Computed properties of Sn4SiCGe4 (P1)

Sn4SiCGe4 was derived from Si5CGe4 (I-4; itself made from SiGe by substitution) by replacing 80% of the Si by Sn in an ordered pattern.

Method
r2SCAN: meta-GGA DFT (VASP), gave the structure
HSE06: hybrid DFT (VASP), at the r2SCAN geometry
PET-MAD-S 1.6: machine-learned potential, relaxed for itself

Computing times, on virtual CPUs of a shared AMD EPYC server
Method | k-points | One run
r2SCAN (VASP) | 6×6×6 | not given
r2SCAN (GPAW) | 6×6×6 | 11 min on 8 CPUs
HSE06 (VASP) | 3×3×3 | not given
PET-MAD-S 1.6 | n/a | 1.1 s on 1 CPU
One run is the wall time to compute the 10-atom cell from scratch, at fixed geometry with those k-points, plus any analysis of its bands, orbitals and charges, which differs between methods.

The formation energy's elemental references include diamond-cubic C.

Structure
{"space_group": "P1 (No. 1)", "abc_angstrom": [5.786, 6.989, 7.067], "angles": [80.81, 66.27, 66.12], "sites": [["C", "1a", 0.7436, 0.4772, 0.4928], ["Sn", "1a", 0.3587, 0.7679, 0.5841], ["Sn", "1a", 0.4936, 0.0045, 0.0066], ["Si", "1a", 0.7135, 0.2441, 0.4128], ["Sn", "1a", 0.8805, 0.3949, 0.7625], ["Sn", "1a", 0.0508, 0.5848, 0.2349], ["Ge", "1a", 0.1092, 0.9168, 0.3185], ["Ge", "1a", 0.3845, 0.1138, 0.6691], ["Ge", "1a", 0.5562, 0.3085, 0.1292], ["Ge", "1a", 0.9594, 0.6873, 0.8895]]}

Properties
Band gap (eV): r2SCAN gives 0.05, HSE06 gives 0.41
Formation energy (eV/atom): r2SCAN gives 0.206, PET-MAD-S 1.6 gives 0.208
Volume per atom (Å³): r2SCAN gives 23.92, PET-MAD-S 1.6 gives 23.95
Bulk modulus (GPa): PET-MAD-S 1.6 gives 68

The r2SCAN gap is so narrow that the bands may be crossed or inverted.

Stability
At 0 K, PET-MAD-S 1.6 finds no imaginary vibration in a supercell of 80 atoms. In r2SCAN it is unstable against its elements.